Relaxed structures: TiAl3

Films of TiAl3 with (100) faces were cut to different thicknesses. Each has the bulk's composition, and bare surfaces. The in-plane lattice was held at the bulk's, and all atoms relaxed.

The (100) surface of TiAl3 (I4/mmm), 3.9 Å film, relaxed in PBE:
16
Lattice="16.672 0.0019 0 -0.0003 3.8979 0 0 0 14.9502" pbc="T T F"
Al 8.334 0.002 6.146
Ti 6.368 1.95 6.438
Ti 10.3 1.951 6.445
Al 0.006 0.001 6.576
Al 4.245 0.001 6.577
Al 12.423 0.002 6.581
Al 1.919 1.95 6.667
Al 14.763 1.951 6.664
Al 6.418 0.001 8.283
Al 10.246 0.002 8.286
Al 4.092 1.95 8.373
Al 8.331 1.951 8.374
Al 12.586 1.951 8.369
Ti 1.969 0.001 8.512
Ti 14.709 0.002 8.506
Al 0.003 1.95 8.805

The (100) surface of TiAl3 (I4/mmm), 5.8 Å film, relaxed in PBE:
24
Lattice="16.672 0.0019 0 -0.0003 3.8979 0 0 0 16.8984" pbc="T T F"
Al 0.001 0.001 6.366
Al 8.337 0.002 6.372
Al 4.191 0.002 6.492
Al 12.482 0.002 6.492
Al 2.101 1.95 6.499
Al 14.573 1.952 6.499
Ti 6.326 1.951 6.572
Ti 10.347 1.951 6.572
Ti 1.942 0.001 8.449
Al 6.283 0.002 8.449
Al 10.39 0.002 8.449
Ti 14.731 0.003 8.449
Al 0.001 1.95 8.449
Al 4.129 1.95 8.449
Al 8.337 1.951 8.449
Al 12.544 1.951 8.449
Ti 6.326 1.951 10.327
Ti 10.347 1.951 10.327
Al 4.191 0.001 10.407
Al 12.482 0.002 10.406
Al 2.101 1.95 10.4
Al 14.572 1.952 10.4
Al 0.001 0.001 10.533
Al 8.337 0.002 10.526

The (100) surface of TiAl3 (I4/mmm), 7.8 Å film, relaxed in PBE:
32
Lattice="16.672 0.0019 0 -0.0003 3.8979 0 0 0 18.8465" pbc="T T F"
Al 8.337 0.002 6.333
Al 0.001 0.001 6.36
Al 4.171 0.002 6.497
Al 12.503 0.003 6.497
Al 2.1 1.95 6.483
Al 14.574 1.952 6.483
Ti 6.308 1.951 6.554
Ti 10.366 1.951 6.554
Al 6.267 0.002 8.424
Al 10.407 0.002 8.424
Al 0.001 1.95 8.429
Al 4.147 1.951 8.439
Al 8.337 1.951 8.386
Al 12.527 1.952 8.439
Ti 1.936 0.001 8.477
Ti 14.737 0.003 8.477
Al 4.191 0.002 10.408
Al 8.337 0.002 10.418
Al 12.483 0.003 10.408
Al 2.07 1.95 10.422
Ti 6.401 1.951 10.369
Ti 10.272 1.951 10.369
Al 14.603 1.952 10.422
Al 0.001 0.001 10.46
Ti 2.03 0.001 12.292
Ti 14.644 0.003 12.292
Al 4.167 1.951 12.35
Al 12.506 1.952 12.35
Al 6.237 0.002 12.364
Al 10.436 0.002 12.364
Al 0.001 1.95 12.514
Al 8.337 1.951 12.486

The (100) surface of TiAl3 (I4/mmm), 9.7 Å film, relaxed in PBE:
40
Lattice="16.672 0.0019 0 -0.0003 3.8979 0 0 0 20.7947" pbc="T T F"
Al 0.001 0.001 6.317
Al 8.337 0.002 6.334
Al 4.175 0.002 6.498
Al 12.499 0.003 6.498
Al 2.107 1.951 6.473
Al 14.567 1.952 6.473
Ti 6.304 1.951 6.566
Ti 10.369 1.952 6.566
Al 6.26 0.002 8.423
Al 10.414 0.003 8.423
Al 0.001 1.95 8.386
Al 4.15 1.951 8.438
Al 8.337 1.951 8.384
Al 12.524 1.952 8.438
Ti 1.944 0.002 8.465
Ti 14.73 0.003 8.465
Al 0.001 0.001 10.397
Al 4.186 0.002 10.397
Al 8.337 0.002 10.397
Al 12.488 0.003 10.397
Al 2.081 1.951 10.397
Ti 6.396 1.951 10.397
Ti 10.278 1.952 10.397
Al 14.593 1.952 10.397
Ti 1.944 0.002 12.329
Ti 14.73 0.003 12.329
Al 6.26 0.002 12.371
Al 10.414 0.003 12.371
Al 0.001 1.95 12.409
Al 4.15 1.951 12.357
Al 8.337 1.951 12.41
Al 12.524 1.952 12.356
Ti 6.304 1.951 14.229
Ti 10.369 1.952 14.229
Al 4.175 0.002 14.297
Al 12.499 0.003 14.297
Al 2.107 1.951 14.322
Al 14.566 1.952 14.322
Al 0.001 0.002 14.477
Al 8.337 0.002 14.461
